Relaxed structures: Ge4Si

Biaxial strain was applied to Ge4Si in the (001) plane. Positive strain is tensile. The atoms and the rest of the lattice relaxed, so that the only stress is the imposed one.

Ge4Si (Imma), -3% biaxial strain in the (001) plane, relaxed in PBEsol (VASP):
{"group": "Imma", "cell": {"a": 3.859, "b": 3.861, "c": 28.63}, "sites": [["Ge", "4e", 0, 0.25, 0.0762], ["Ge", "4e", 0, 0.25, 0.4746], ["Ge", "4e", 0, 0.25, 0.6778], ["Ge", "4e", 0, 0.25, 0.8731], ["Si", "4e", 0, 0.25, 0.2734]]}

Ge4Si (Imma), -1.5% biaxial strain in the (001) plane, relaxed in PBEsol (VASP):
{"group": "Imma", "cell": {"a": 3.919, "b": 3.921, "c": 28.314}, "sites": [["Ge", "4e", 0, 0.25, 0.0254], ["Ge", "4e", 0, 0.25, 0.4238], ["Ge", "4e", 0, 0.25, 0.6269], ["Ge", "4e", 0, 0.25, 0.8222], ["Si", "4e", 0, 0.25, 0.2266]]}

Ge4Si (Imma), +1.5% biaxial strain in the (001) plane, relaxed in PBEsol (VASP):
{"group": "Imma", "cell": {"a": 4.038, "b": 4.04, "c": 27.662}, "sites": [["Ge", "4e", 0, 0.25, 0.127], ["Ge", "4e", 0, 0.25, 0.322], ["Ge", "4e", 0, 0.25, 0.5254], ["Ge", "4e", 0, 0.25, 0.9238], ["Si", "4e", 0, 0.25, 0.7267]]}

Ge4Si (Imma), +3% biaxial strain in the (001) plane, relaxed in PBEsol (VASP):
{"group": "Imma", "cell": {"a": 4.098, "b": 4.1, "c": 27.321}, "sites": [["Ge", "4e", 0, 0.25, 0.1781], ["Ge", "4e", 0, 0.25, 0.3729], ["Ge", "4e", 0, 0.25, 0.5763], ["Ge", "4e", 0, 0.25, 0.9746], ["Si", "4e", 0, 0.25, 0.7732]]}

Ge4Si (Imma), +3% biaxial strain in the (001) plane, other dimensions held, relaxed in PBEsol (VASP):
{"group": "Imma", "cell": {"a": 4.098, "b": 4.1, "c": 27.992}, "sites": [["Ge", "4e", 0, 0.25, 0.178], ["Ge", "4e", 0, 0.25, 0.3729], ["Ge", "4e", 0, 0.25, 0.5763], ["Ge", "4e", 0, 0.25, 0.9746], ["Si", "4e", 0, 0.25, 0.7733]]}
